Relaxed structures: Ta4W5Mo

In Ta4W5Mo, one Ta atom in 16 (site 1 of 2) was replaced by Ti, Zr or Hf. All runs used one cell of 40 atoms, in which the atoms and the lattice relaxed.

Ta4W5Mo (P4/mmm), relaxed in PBEsol:
{"group": "P4/mmm", "cell": {"a": 3.191, "c": 16.006}, "sites": [["Mo", "1b", 0, 0, 0.5], ["Ta", "2g", 0, 0, 0.1008], ["Ta", "2g", 0, 0, 0.3017], ["W", "1c", 0.5, 0.5, 0], ["W", "2h", 0.5, 0.5, 0.202], ["W", "2h", 0.5, 0.5, 0.4036]]}

Ti substituting for Ta (site 1 of 2) in Ta4W5Mo (P4/mmm), 1 in 16, relaxed in r2SCAN:
{"group": "I4mm", "cell": {"a": 6.416, "c": 32.115}, "sites": [["Mo", "2a", 0, 0, 0.2498], ["Mo", "2a", 0, 0, 0.75], ["Mo", "4b", 0, 0.5, 0.2499], ["Ta", "2a", 0, 0, 0.1502], ["Ta", "2a", 0, 0, 0.3492], ["Ta", "2a", 0, 0, 0.4497], ["Ta", "2a", 0, 0, 0.5503], ["Ta", "2a", 0, 0, 0.6506], ["Ta", "2a", 0, 0, 0.8494], ["Ta", "2a", 0, 0, 0.9502], ["Ta", "4b", 0, 0.5, 0.0504], ["Ta", "4b", 0, 0.5, 0.1506], ["Ta", "4b", 0, 0.5, 0.3493], ["Ta", "4b", 0, 0.5, 0.4498], ["Ti", "2a", 0, 0, 0.0504], ["W", "8c", 0.2497, 0.2497, 0.0002], ["W", "8c", 0.2498, 0.2498, 0.1007], ["W", "8c", 0.2499, 0.2499, 0.7981], ["W", "8c", 0.25, 0.25, 0.2017], ["W", "8c", 0.25, 0.25, 0.8992]]}

Ti substituting for Ta (site 1 of 2) in Ta4W5Mo (P4/mmm), 1 in 16, relaxed in PBEsol:
{"group": "I4mm", "cell": {"a": 6.378, "c": 31.961}, "sites": [["Mo", "2a", 0, 0, 0.2498], ["Mo", "2a", 0, 0, 0.75], ["Mo", "4b", 0, 0.5, 0.2499], ["Ta", "2a", 0, 0, 0.1503], ["Ta", "2a", 0, 0, 0.3491], ["Ta", "2a", 0, 0, 0.4498], ["Ta", "2a", 0, 0, 0.5504], ["Ta", "2a", 0, 0, 0.6506], ["Ta", "2a", 0, 0, 0.8493], ["Ta", "2a", 0, 0, 0.9502], ["Ta", "4b", 0, 0.5, 0.0504], ["Ta", "4b", 0, 0.5, 0.1507], ["Ta", "4b", 0, 0.5, 0.3492], ["Ta", "4b", 0, 0.5, 0.4498], ["Ti", "2a", 0, 0, 0.0504], ["W", "8c", 0.2495, 0.2495, 0.0002], ["W", "8c", 0.2496, 0.2496, 0.1007], ["W", "8c", 0.25, 0.25, 0.7982], ["W", "8c", 0.25, 0.25, 0.2017], ["W", "8c", 0.25, 0.25, 0.8992]]}

Zr substituting for Ta (site 1 of 2) in Ta4W5Mo (P4/mmm), 1 in 16, relaxed in r2SCAN:
{"group": "I4mm", "cell": {"a": 6.43, "c": 32.208}, "sites": [["Mo", "2a", 0, 0, 0.2501], ["Mo", "2a", 0, 0, 0.7501], ["Mo", "4b", 0, 0.5, 0.2502], ["Ta", "2a", 0, 0, 0.1512], ["Ta", "2a", 0, 0, 0.3491], ["Ta", "2a", 0, 0, 0.4493], ["Ta", "2a", 0, 0, 0.5503], ["Ta", "2a", 0, 0, 0.6511], ["Ta", "2a", 0, 0, 0.8492], ["Ta", "2a", 0, 0, 0.9492], ["Ta", "4b", 0, 0.5, 0.0504], ["Ta", "4b", 0, 0.5, 0.1511], ["Ta", "4b", 0, 0.5, 0.3491], ["Ta", "4b", 0, 0.5, 0.4493], ["W", "8c", 0.2477, 0.2477, 0.4993], ["W", "8c", 0.2478, 0.2478, 0.6016], ["W", "8c", 0.2499, 0.2499, 0.2022], ["W", "8c", 0.2499, 0.2499, 0.7981], ["W", "8c", 0.25, 0.25, 0.8988], ["Zr", "2a", 0, 0, 0.0503]]}

Zr substituting for Ta (site 1 of 2) in Ta4W5Mo (P4/mmm), 1 in 16, relaxed in PBEsol:
{"group": "I4mm", "cell": {"a": 6.392, "c": 32.048}, "sites": [["Mo", "2a", 0, 0, 0.2501], ["Mo", "2a", 0, 0, 0.7501], ["Mo", "4b", 0, 0.5, 0.2502], ["Ta", "2a", 0, 0, 0.1513], ["Ta", "2a", 0, 0, 0.349], ["Ta", "2a", 0, 0, 0.4493], ["Ta", "2a", 0, 0, 0.5504], ["Ta", "2a", 0, 0, 0.6511], ["Ta", "2a", 0, 0, 0.8491], ["Ta", "2a", 0, 0, 0.9492], ["Ta", "4b", 0, 0.5, 0.0504], ["Ta", "4b", 0, 0.5, 0.1512], ["Ta", "4b", 0, 0.5, 0.349], ["Ta", "4b", 0, 0.5, 0.4493], ["W", "8c", 0.248, 0.248, 0.4993], ["W", "8c", 0.2481, 0.2481, 0.6016], ["W", "8c", 0.25, 0.25, 0.7982], ["W", "8c", 0.25, 0.25, 0.8987], ["W", "8c", 0.25, 0.25, 0.2021], ["Zr", "2a", 0, 0, 0.0504]]}

Hf substituting for Ta (site 1 of 2) in Ta4W5Mo (P4/mmm), 1 in 16, relaxed in r2SCAN:
{"group": "I4mm", "cell": {"a": 6.428, "c": 32.194}, "sites": [["Hf", "2a", 0, 0, 0.0504], ["Mo", "2a", 0, 0, 0.25], ["Mo", "2a", 0, 0, 0.7501], ["Mo", "4b", 0, 0.5, 0.2502], ["Ta", "2a", 0, 0, 0.1509], ["Ta", "2a", 0, 0, 0.349], ["Ta", "2a", 0, 0, 0.4493], ["Ta", "2a", 0, 0, 0.5503], ["Ta", "2a", 0, 0, 0.6511], ["Ta", "2a", 0, 0, 0.8492], ["Ta", "2a", 0, 0, 0.9496], ["Ta", "4b", 0, 0.5, 0.0504], ["Ta", "4b", 0, 0.5, 0.1511], ["Ta", "4b", 0, 0.5, 0.3491], ["Ta", "4b", 0, 0.5, 0.4493], ["W", "8c", 0.2478, 0.2478, 0.4994], ["W", "8c", 0.2479, 0.2479, 0.6016], ["W", "8c", 0.2499, 0.2499, 0.2021], ["W", "8c", 0.2499, 0.2499, 0.8988], ["W", "8c", 0.2499, 0.2499, 0.7981]]}

Hf substituting for Ta (site 1 of 2) in Ta4W5Mo (P4/mmm), 1 in 16, relaxed in PBEsol:
{"group": "I4mm", "cell": {"a": 6.39, "c": 32.037}, "sites": [["Hf", "2a", 0, 0, 0.0504], ["Mo", "2a", 0, 0, 0.25], ["Mo", "2a", 0, 0, 0.7501], ["Mo", "4b", 0, 0.5, 0.2502], ["Ta", "2a", 0, 0, 0.151], ["Ta", "2a", 0, 0, 0.349], ["Ta", "2a", 0, 0, 0.4493], ["Ta", "2a", 0, 0, 0.5504], ["Ta", "2a", 0, 0, 0.6512], ["Ta", "2a", 0, 0, 0.8491], ["Ta", "2a", 0, 0, 0.9495], ["Ta", "4b", 0, 0.5, 0.0504], ["Ta", "4b", 0, 0.5, 0.1511], ["Ta", "4b", 0, 0.5, 0.349], ["Ta", "4b", 0, 0.5, 0.4493], ["W", "8c", 0.2481, 0.2481, 0.4994], ["W", "8c", 0.2481, 0.2481, 0.6015], ["W", "8c", 0.2499, 0.2499, 0.8988], ["W", "8c", 0.2499, 0.2499, 0.2021], ["W", "8c", 0.2499, 0.2499, 0.7982]]}
